SrSn4 (I4/mmm)

This crystal was built from SrIn4 (I4/mmm) by replacing In by Sn.

How was it computed?
r2SCAN: meta-GGA DFT (our DFT code), gave the structure
HSE06: hybrid DFT (our DFT code), relaxed for itself
PBEsol: plane-wave DFT (our DFT code), relaxed for itself

Computing times, on virtual CPUs of a shared AMD EPYC server
Method | k-points | One run
r2SCAN (our DFT code) | 9×9×9 | 61 s on 1 CPU
PBEsol (our DFT code) | 9×9×9 | 34 s on 1 CPU
r2SCAN+rVV10 (our DFT code) | 9×9×9 | 39 s on 1 CPU
TASK (VASP) | 9×9×9 | not given
HSE06 (our DFT code) | 7×7×7 | 34 s on 6 CPUs
One run is the wall time to compute the 5-atom cell from scratch, at fixed geometry with those k-points, plus any analysis of its bands, orbitals and charges, which differs between methods.

The cell's proportions changed by 38% as it relaxed. HSE06 tends to make a metal's bands too wide and its moments too large, so a GGA is often nearer to measurement. The density of states is a broadened average over interpolated bands, and can be 20% or more from the value at the Fermi level itself.

What does the calculation predict?
Property | r2SCAN | HSE06 | PBEsol
Formation energy (eV/atom) | −0.225 | −0.203 | −0.275
Volume per atom (Å³) | 31.56 | 31.37 | 30.83
Bulk modulus (GPa) | n/a | n/a | 43
Density of states at E_F (states/eV per atom) | 0.43 | 0.36 | 0.47
Shear modulus (GPa) | n/a | n/a | 6
Debye temperature from elasticity (K) | n/a | n/a | 111

It has no band gap in r2SCAN, and the states at the Fermi level are mainly Sn p. It has none in HSE06 either. r2SCAN-L in the program VASP has no result, as it failed a test of convergence.

What has been measured?
A sample of this composition has been made, with a cell that fits Cmcm (Pariari et al., 2024).

What is known of its stability?
At 0 K, r2SCAN finds no imaginary vibration at the zone centre, though the machine-learned potential PET-MAD-S 1.6 finds it unstable, with imaginary vibration in a supercell of 40 atoms (down to 28i cm⁻¹).

Where are the atoms?
data_SrSn4
_symmetry_space_group_name_H-M 'I4/mmm'
_symmetry_Int_Tables_number 139
_cell_length_a 5.621
_cell_length_b 5.621
_cell_length_c 9.988
_cell_angle_alpha 90
_cell_angle_beta 90
_cell_angle_gamma 90
loop_
_atom_site_label
_atom_site_fract_x
_atom_site_fract_y
_atom_site_fract_z
Sr1 0 0 0
Sn1 0 0.5 0.25
Sn2 0 0 0.3562